Relaxed structures: Cd2SSe

The S and Se atoms of Cd2SSe were arranged in different patterns on the sites that they share. All patterns used one cell of 12 atoms with 6 of these sites, and the atoms and the lattice relaxed.

Cd2SSe (Cm), Cm order with 44% unlike pairs, relaxed in PBE (VASP):
{"group": "Cm", "cell": {"a": 15.842, "b": 4.293, "c": 10.217, "beta": 105.32}, "sites": [["Cd", "2a", 0.0555, 0, 0.621], ["Cd", "2a", 0.1165, 0, 0.2169], ["Cd", "2a", 0.2218, 0.5, 0.9432], ["Cd", "2a", 0.2787, 0.5, 0.5664], ["Cd", "2a", 0.3856, 0, 0.2722], ["Cd", "2a", 0.442, 0, 0.8809], ["S", "2a", 0.07, 0.5, 0.7672], ["S", "2a", 0.2374, 0, 0.09], ["S", "2a", 0.3477, 0.5, 0.8229], ["Se", "2a", 0.0148, 0.5, 0.1479], ["Se", "2a", 0.1796, 0, 0.4877], ["Se", "2a", 0.4022, 0.5, 0.432]]}

Cd2SSe (Cm), Cm order with 56% unlike pairs, relaxed in PBE (VASP):
{"group": "Cm", "cell": {"a": 15.856, "b": 4.292, "c": 10.204, "beta": 105.3}, "sites": [["Cd", "2a", 0.0516, 0, 0.6083], ["Cd", "2a", 0.1154, 0, 0.2184], ["Cd", "2a", 0.2248, 0.5, 0.9521], ["Cd", "2a", 0.2827, 0.5, 0.5663], ["Cd", "2a", 0.3852, 0, 0.2883], ["Cd", "2a", 0.4377, 0, 0.8913], ["S", "2a", 0.2397, 0, 0.0994], ["S", "2a", 0.3459, 0.5, 0.8252], ["S", "2a", 0.401, 0.5, 0.434], ["Se", "2a", 0.0125, 0.5, 0.1578], ["Se", "2a", 0.068, 0.5, 0.7691], ["Se", "2a", 0.1826, 0, 0.4882]]}

Cd2SSe (Cm), Cm order with 50% unlike pairs, relaxed in PBE (VASP):
{"group": "Cm", "cell": {"a": 15.847, "b": 4.293, "c": 10.213, "beta": 105.31}, "sites": [["Cd", "2a", 0.0555, 0, 0.6278], ["Cd", "2a", 0.1054, 0, 0.2224], ["Cd", "2a", 0.2217, 0.5, 0.9383], ["Cd", "2a", 0.2796, 0.5, 0.5667], ["Cd", "2a", 0.3919, 0, 0.2767], ["Cd", "2a", 0.4435, 0, 0.8935], ["S", "2a", 0.0134, 0.5, 0.1521], ["S", "2a", 0.0679, 0.5, 0.7717], ["S", "2a", 0.35, 0.5, 0.825], ["Se", "2a", 0.1786, 0, 0.4919], ["Se", "2a", 0.2349, 0, 0.0971], ["Se", "2a", 0.4047, 0.5, 0.4354]]}
